Tetragonal In3Ga2P5 from first principles

In3Ga2P5 was built from In3Ga2Sb5 (P4/mmm; itself made from InSb by substitution) by replacing Sb by P.

Method
PBEsol: plane-wave DFT (VASP), gave the structure
HSE06: hybrid DFT (VASP), at the PBEsol geometry
r2SCAN: meta-GGA DFT (VASP), relaxed for itself

Computing times, on virtual CPUs of a shared Intel Xeon server
Method | k-points | One run
PBEsol (VASP) | 9×9×2 | 3.7 min on 1 CPU
SCAN+rVV10 (VASP) | 9×9×2 | 10 min on 1 CPU
r2SCAN (VASP) | 9×9×2 | 4.3 min on 2 CPUs
HSE06 (VASP) | 8×8×2 | 14 min on 16 CPUs
One run is the wall time to compute the 10-atom cell from scratch, at fixed geometry with those k-points, plus any analysis of its bands, orbitals and charges, which differs between methods. HSE06 (VASP) takes its exact exchange from every second k-point along each axis.

An atom moved by 1.1 Å as the cell relaxed, so its bonds may not be those that it was built with. A machine-learned potential finds that this structure, once disturbed, distorts and gains at least 114 meV per atom. In a related crystal, the density of states at E_F still moved on a denser k-mesh. The formation energy's elemental references include orthorhombic P. HSE06 tends to make a metal's bands too wide and its moments too large, so a GGA is often nearer to measurement. The density of states is a broadened average over interpolated bands, and can be 20% or more from the value at the Fermi level itself.

Structure
The crystal is tetragonal (P4/mmm). Its primitive cell in extended XYZ format, in Å:
10
Lattice="3.5028 0 0 0 3.5028 0 0 0 16.5727" pbc="T T T"
Ga 0 0 4.088
Ga 0 0 12.484
In 0 0 0
In 0 0 6.799
In 0 0 9.773
P 1.751 1.751 1.4
P 1.751 1.751 3.533
P 1.751 1.751 8.286
P 1.751 1.751 13.04
P 1.751 1.751 15.173

Properties
Method | Formation energy (eV/atom) | Volume per atom (Å³) | Density of states at E_F (states/eV per atom)
PBEsol | 0.079 | 20.33 | 0.35
HSE06 | n/a | n/a | 0.28
r2SCAN | 0.079 | 20.80 | 0.32

It has no band gap in PBEsol. It has none in HSE06 either. The machine-learned potential PET-OMAD-S has no result, as it relaxes the parent to another structure.

Stability
In PBEsol it is unstable against its elements.